Crystal record: MoIr2Pt (Pmm2)

This crystal was derived from MoRu2Pt (Pmm2; itself made from Ru by substitution) by replacing Ru by Ir.

Structure relaxed by r2SCAN in the program VASP. Relaxed separately: the machine-learned potential PET-MAD-S 1.6.

Computing times, on virtual CPUs of a shared Intel Xeon server
Method | k-points | One run
r2SCAN (VASP) | 13×8×8 | 2.6 min on 1 CPU
LAK (VASP) | 13×8×8 | 4.2 min on 1 CPU
PET-MAD-S 1.6 | n/a | under 1 s on 1 CPU
One run is the wall time to compute the 4-atom cell from scratch, at fixed geometry with those k-points, plus any analysis of its bands, orbitals and charges, which differs between methods.

The Fermi velocity is from interpolated bands, which at times puts it 10 to 20% too low. The density of states is a broadened average over interpolated bands, and can be 20% or more from the value at the Fermi level itself.

{"space_group": "Pmm2 (No. 25)", "abc_angstrom": [2.769, 4.426, 4.812], "angles": [90, 90, 90], "sites": [["Mo", "1b", 0, 0.5, 0.3386], ["Ir", "1c", 0.5, 0, 0.1644], ["Ir", "1a", 0, 0, 0.662], ["Pt", "1d", 0.5, 0.5, 0.835]]}

Property | r2SCAN | PET-MAD-S 1.6
Formation energy (eV/atom) | −0.197 | −0.212
Volume per atom (Å³) | 14.75 | 14.75
Bulk modulus (GPa) | n/a | 284
Density of states at E_F (states/eV per atom) | 0.88 | n/a
Mean Fermi velocity (10⁵ m/s) | 4.1 | n/a

It has no band gap in r2SCAN, and the states at the Fermi level are mainly Ir d, Pt d and Mo d.

At 0 K, PET-MAD-S 1.6 finds no imaginary vibration in a supercell of 64 atoms.